Relaxed structures: In2Al2P3As

In In2Al2P3As, a fraction x of the In atoms was replaced by Ga. Every composition used one cell of 8 atoms with 2 of these sites, and the atoms and the lattice relaxed.

In2Al2P3As (Fmm2), relaxed in WC (GPAW):
{"group": "Fmm2", "cell": {"a": 8.073, "b": 8.1, "c": 11.43}, "sites": [["Al", "8c", 0, 0.2437, 0.252], ["As", "4a", 0, 0, 0.6359], ["In", "8d", 0.2448, 0, 0.9977], ["P", "4a", 0, 0, 0.1356], ["P", "8b", 0.25, 0.25, 0.3644]]}

In2Al2P3As (Fmm2), relaxed in rev-vdW-DF2 (CP2K):
{"group": "Fmm2", "cell": {"a": 8.141, "b": 8.175, "c": 11.575}, "sites": [["Al", "8c", 0, 0.2434, 0.2521], ["As", "4a", 0, 0, 0.6369], ["In", "8d", 0.2445, 0, 0.9977], ["P", "4a", 0, 0, 0.137], ["P", "8b", 0.25, 0.25, 0.3633]]}

InGaAl2P3As (Cm), relaxed in r2SCAN (our DFT code):
{"group": "Cm", "cell": {"a": 7.963, "b": 7.974, "c": 6.86, "beta": 125.33}, "sites": [["Al", "4b", 0.2475, 0.2558, 0.496], ["As", "2a", 0.383, 0, 0.7384], ["Ga", "2a", 0.2578, 0.5, 0.0049], ["In", "2a", 0.2466, 0, 0.0035], ["P", "2a", 0.356, 0.5, 0.7391], ["P", "4b", 0.3807, 0.2635, 0.2611]]}

InGaAl2P3As (Cm), relaxed in PBEsol (our DFT code):
{"group": "Cm", "cell": {"a": 7.946, "b": 7.956, "c": 6.843, "beta": 125.34}, "sites": [["Al", "4b", 0.2527, 0.2439, 0.5042], ["As", "2a", 0.1168, 0.5, 0.2614], ["Ga", "2a", 0.2418, 0, 0.9948], ["In", "2a", 0.2534, 0.5, 0.9964], ["P", "2a", 0.1435, 0, 0.2602], ["P", "4b", 0.1196, 0.2367, 0.7394]]}

InGaAl2P3As (Cm), relaxed in WC (GPAW):
{"group": "Cm", "cell": {"a": 7.959, "b": 7.972, "c": 6.86, "beta": 125.34}, "sites": [["Al", "4b", 0.2526, 0.2438, 0.5043], ["As", "2a", 0.1186, 0.5, 0.262], ["Ga", "2a", 0.2423, 0, 0.9953], ["In", "2a", 0.2533, 0.5, 0.9961], ["P", "2a", 0.1425, 0, 0.2612], ["P", "4b", 0.1191, 0.2381, 0.7385]]}

InGaAl2P3As (Cm), relaxed in rev-vdW-DF2 (CP2K):
{"group": "Cm", "cell": {"a": 8.018, "b": 8.038, "c": 6.909, "beta": 125.28}, "sites": [["Al", "4b", 0.2524, 0.2433, 0.5045], ["As", "2a", 0.1175, 0.5, 0.2637], ["Ga", "2a", 0.2407, 0, 0.9912], ["In", "2a", 0.255, 0.5, 0.9987], ["P", "2a", 0.1457, 0, 0.2624], ["P", "4b", 0.1182, 0.2375, 0.7375]]}

Ga2Al2P3As (Fmm2), relaxed in r2SCAN (our DFT code):
{"group": "Fmm2", "cell": {"a": 7.804, "b": 7.805, "c": 11.024}, "sites": [["Al", "8d", 0.2441, 0, 0.7479], ["As", "4a", 0, 0, 0.3746], ["Ga", "8c", 0, 0.2445, 0.0021], ["P", "4a", 0, 0, 0.8752], ["P", "8b", 0.25, 0.25, 0.1252]]}

Ga2Al2P3As (Fmm2), relaxed in rev-vdW-DF2 (CP2K):
{"group": "Fmm2", "cell": {"a": 7.865, "b": 7.866, "c": 11.105}, "sites": [["Al", "8c", 0, 0.2434, 0.2523], ["As", "4a", 0, 0, 0.6262], ["Ga", "8d", 0.2437, 0, 0.9977], ["P", "4a", 0, 0, 0.1258], ["P", "8b", 0.25, 0.25, 0.374]]}
